Relaxed structures: HfO2

The outermost plane of O on both faces of a (100) film of HfO2 was replaced by S or Se. The film has 12 atoms in its cell. They relaxed, at the in-plane lattice that an earlier step gave it.

A (100) film of HfO2, about 7 Å thick, relaxed in rev-vdW-DF2 (CP2K):
12
Lattice="3.5649 0 0 0 5.1446 0 0 0 18.3283" pbc="T T F"
O 0 1.787 6.407
O 0 4.196 6.352
Hf 1.782 3.065 6.751
Hf 0 0.438 7.869
O 1.782 4.48 8.15
O 1.782 1.816 8.316
O 0 0.756 10.012
O 0 3.236 10.178
Hf 1.782 2.134 10.46
Hf 0 4.652 11.577
O 1.782 0.786 11.921
O 1.782 3.521 11.977

A (100) film of HfO2, about 7 Å thick, with S for the outermost O, relaxed in PBEsol (VASP):
12
Lattice="3.5649 0 0 0 5.1446 0 0 0 18.6531" pbc="T T F"
S 0 4.347 5.683
S 0 1.597 5.866
Hf 1.782 3.044 6.873
Hf 0 0.414 8.107
O 1.782 4.478 8.308
O 1.782 1.768 8.482
O 0 0.805 10.171
O 0 3.239 10.345
Hf 1.782 2.158 10.546
Hf 0 4.673 11.78
S 1.782 0.975 12.788
S 1.782 3.37 12.97

A (100) film of HfO2, about 7 Å thick, with Se for the outermost O, relaxed in PBEsol (VASP):
12
Lattice="3.5649 0 0 0 5.1446 0 0 0 18.6531" pbc="T T F"
Se 0 4.401 5.446
Se 0 1.738 5.551
Hf 1.782 3.144 6.952
Hf 0 0.549 8.048
O 1.782 4.671 8.213
O 1.782 1.876 8.521
O 0 0.696 10.132
O 0 3.046 10.44
Hf 1.782 2.024 10.605
Hf 0 4.573 11.701
Se 1.782 0.835 13.102
Se 1.782 3.316 13.207

A (100) film of HfO2, about 7 Å thick, with Se for the outermost O, relaxed in rev-vdW-DF2 (CP2K):
12
Lattice="3.5649 0 0 0 5.1446 0 0 0 18.6531" pbc="T T F"
Se 0 4.336 5.395
Se 0 1.677 5.54
Hf 1.782 3.107 6.945
Hf 0 0.492 8.066
O 1.782 4.61 8.24
O 1.782 1.829 8.507
O 0 0.743 10.146
O 0 3.106 10.413
Hf 1.782 2.08 10.587
Hf 0 4.61 11.708
Se 1.782 0.895 13.114
Se 1.782 3.381 13.258
